Relaxed structures: HfZrSi2O8

One point defect at a time was put into HfZrSi2O8: Hf-on-Si antisite (site 1 of 2); H interstitial. The perfect cell has 36 atoms. Its lattice was held, and the atoms relaxed.

A neutral Hf-on-Si antisite (site 1 of 2) in HfZrSi2O8 (I-4m2), 36-atom cell, relaxed in PBE (VASP):
{"group": "I-4m2", "cell": {"a": 6.649, "c": 18.053}, "sites": [["Hf", "2a", 0, 0, 0], ["Hf", "2b", 0, 0, 0.5], ["Hf", "4e", 0, 0, 0.1713], ["O", "8i", 0, 0.1828, 0.6064], ["O", "8i", 0, 0.1843, 0.2736], ["O", "8i", 0, 0.1994, 0.9265], ["O", "8i", 0, 0.3128, 0.8061], ["O", "8i", 0, 0.3146, 0.1435], ["O", "8i", 0, 0.3147, 0.4767], ["Si", "2d", 0, 0.5, 0.75], ["Si", "4e", 0, 0, 0.3339], ["Si", "4f", 0, 0.5, 0.0832], ["Zr", "2c", 0, 0.5, 0.25], ["Zr", "4f", 0, 0.5, 0.5902]]}

A neutral H interstitial in HfZrSi2O8 (I-4m2), 36-atom cell, spin-polarized, relaxed in PBE (VASP):
37
Lattice="0 6.6488 0 6.6488 0 0 -3.3244 3.3244 -9.0267" pbc="T T T"
O 1.179 3.339 -8.683
O -1.247 3.392 -8.671
O -1.301 6.673 -7.978
O 1.184 6.713 -8.04
Hf 3.246 6.672 -7.675
Si -0.03 3.379 -7.575
O 3.229 4.583 -7.189
O 3.379 8.733 -7.125
O 0.006 4.589 -6.482
O -0.051 8.825 -6.473
Si 3.28 3.352 -6.104
Zr 0.047 6.714 -6.08
O 2.161 6.769 -5.715
O 4.548 6.291 -5.498
H 4.652 5.29 -5.392
O 2.077 3.324 -4.997
O 4.527 3.57 -5.04
Hf 0.001 3.365 -4.591
Si 3.22 6.679 -4.506
O 0.064 5.453 -4.132
O -0.063 7.928 -4.147
O 3.374 7.938 -3.515
O 3.152 5.482 -3.418
Si -0.031 6.694 -3.067
Zr 3.271 3.379 -3.047
O 1.171 3.331 -2.67
O 5.379 3.394 -2.69
O 1.194 6.75 -1.978
O 5.366 6.651 -2.008
Si -0.058 3.365 -1.595
Hf 3.284 6.689 -1.518
O 3.271 2.137 -1.14
O 3.238 4.596 -1.125
O -0.081 2.154 -0.494
O -0.037 4.572 -0.488
Zr 6.616 0.037 -0.081
Si 3.241 3.363 -0.051
